LuSc3Ge4 (Cm)

LuSc3Ge4 was modelled from ScGe (Cmcm) by replacing 25% of the Sc by Lu in an ordered pattern.

r2SCAN: meta-GGA DFT (our DFT code), gave the structure
PBEsol: plane-wave DFT (our DFT code), relaxed for itself
PET-OMat-S: machine-learned potential, relaxed for itself
SOGGA: plane-wave DFT (VASP), relaxed for itself

Computing times, on virtual CPUs of a shared AMD EPYC server
Method | k-points | One run
r2SCAN (our DFT code) | 8×7×7 | 3.2 min on 1 CPU
PBEsol (our DFT code) | 8×7×7 | 1.9 min on 1 CPU
SOGGA (VASP) | 8×7×7 | not given
PET-OMat-S | n/a | under 1 s on 1 CPU
One run is the wall time to compute the 8-atom cell from scratch, at fixed geometry with those k-points, plus any analysis of its bands, orbitals and charges, which differs between methods.

SOGGA is a GGA for solids, which keeps the gradient expansion to second order. The density of states is a broadened average over interpolated bands, and can be 20% or more from the value at the Fermi level itself.

The crystal is monoclinic (Cm). Its primitive cell in fractional coordinates:
a, b, c = 5.479, 5.551, 5.551 Å; α, β, γ = 93.81°, 105.69°, 74.31°
Lu 0.7232 0.1946 0.0554
Sc 0.7291 0.6921 0.5579
Sc 0.273 0.8063 0.9426
Sc 0.273 0.3074 0.4437
Ge 0.1731 0.3324 0.9176
Ge 0.1848 0.8287 0.4213
Ge 0.8219 0.6705 0.082
Ge 0.8219 0.168 0.5795

At 0 K, PBEsol finds no imaginary vibration at the zone centre. Its r2SCAN energy of mixing from ScGe and LuGe in the Cmcm structure is +7 meV/atom.

Property | r2SCAN | PBEsol | PET-OMat-S | SOGGA
Formation energy (eV/atom) | −0.900 | −0.892 | −0.817 | −0.917
Volume per atom (Å³) | 19.56 | 19.06 | 19.91 | 18.94
Bulk modulus (GPa) | 95 | 97 | 88 | n/a
Density of states within 0.4 eV of E_F (states/eV per atom) | 0.46 | 0.50 | n/a | 0.49
Shear modulus (GPa) | 63 | 62 | 58 | n/a
Debye temperature from elasticity (K) | 385 | 381 | 369 | n/a

It has no band gap in r2SCAN, and the states at the Fermi level are mainly Sc d.